Relaxed structures: ScInAl2N4

The amount of Cd in strained ScInAl2N4 was varied, by putting it in place of one Al atom (site 1 of 2) in cells of 32 and 16 atoms. In each cell the atoms and the lattice normal to the strained plane relaxed.

ScInAl2N4 (I-4), under -1% of biaxial strain in the (001) plane, relaxed in rSCAN (VASP):
{"group": "I-4", "cell": {"a": 4.64, "c": 9.189}, "sites": [["Al", "2a", 0, 0, 0], ["Al", "2c", 0, 0.5, 0.25], ["In", "2b", 0, 0, 0.5], ["N", "8g", 0.207, 0.2433, 0.1279], ["Sc", "2d", 0, 0.5, 0.75]]}

Cd substituting for Al (site 1 of 2) in ScInAl2N4 (I-4), under -1% of biaxial strain in the (001) plane, 12.5% Cd, spin-polarized, relaxed in PBEsol (VASP):
{"group": "I-4", "cell": {"a": 6.562, "c": 18.855}, "sites": [["Al", "2a", 0, 0, 0], ["Al", "2b", 0, 0, 0.5], ["Al", "2c", 0, 0.5, 0.25], ["Al", "8g", 0.2443, 0.7448, 0.122], ["Cd", "2d", 0, 0.5, 0.75], ["In", "8g", 0.2412, 0.7449, 0.3779], ["N", "8g", 0.0209, 0.2344, 0.8211], ["N", "8g", 0.0241, 0.7605, 0.0567], ["N", "8g", 0.0245, 0.7713, 0.5617], ["N", "8g", 0.0265, 0.2695, 0.3115], ["Sc", "4e", 0, 0, 0.2513], ["Sc", "4f", 0, 0.5, 0.5048]]}

Cd substituting for Al (site 1 of 2) in ScInAl2N4 (I-4), under -1% of biaxial strain in the (001) plane, 25% Cd, spin-polarized, relaxed in PBEsol (VASP):
16
Lattice="-2.3201 2.3201 -4.8326 2.3201 -2.3201 -4.8326 -4.6402 -4.6402 0" pbc="T T T"
Al -0.038 -0.039 -9.662
N -3.511 -3.656 -8.603
N -0.957 -1.124 -8.392
Sc -2.32 -4.64 -7.222
Al 0 -2.32 -7.231
N -1.186 -3.278 -6.053
N 1.186 -1.363 -6.053
N -3.294 -1.191 -5.954
N -1.347 1.191 -5.954
In 0.038 -4.596 -4.831
Al -2.282 -2.281 -4.83
In -0.038 -0.044 -4.831
N -3.45 -3.305 -3.771
N -1.363 -1.196 -3.56
Sc 0 -2.32 -2.451
Cd -2.32 -4.64 -2.421

Cd substituting for Al (site 1 of 2) in ScInAl2N4 (I-4), under -1% of biaxial strain in the (001) plane, 25% Cd, spin-polarized, relaxed in rSCAN (VASP):
16
Lattice="-2.3201 2.3201 -4.8401 2.3201 -2.3201 -4.8401 -4.6402 -4.6402 0" pbc="T T T"
N -3.511 -3.656 -8.629
N -0.948 -1.124 -8.405
Sc -2.32 -4.64 -7.233
Al 0 -2.32 -7.241
N -1.182 -3.27 -6.058
N 1.182 -1.37 -6.058
N -3.287 -1.196 -5.956
N -1.353 1.196 -5.956
In 0.046 -4.593 -4.839
Al -2.281 -2.279 -4.837
In -0.046 -0.047 -4.839
Al -2.359 2.279 -4.837
N -3.449 -3.304 -3.789
N -1.372 -1.196 -3.565
Sc 0 -2.32 -2.453
Cd -2.32 -4.64 -2.423
